Relaxed structures: InBN2

In InBN2, every B atom was replaced by Al, P or Ga. Each began in the structure of InBN2, and the atoms and the lattice relaxed within its symmetry.

InPN2 (P3m1), relaxed in PBEsol (VASP):
{"group": "P3m1", "cell": {"a": 2.969, "c": 7.516}, "sites": [["In", "1b", "1/3", "2/3", 0.4649], ["N", "1a", 0, 0, 0.2644], ["N", "1b", "1/3", "2/3", 0.9718], ["P", "1a", 0, 0, 0.0589]]}
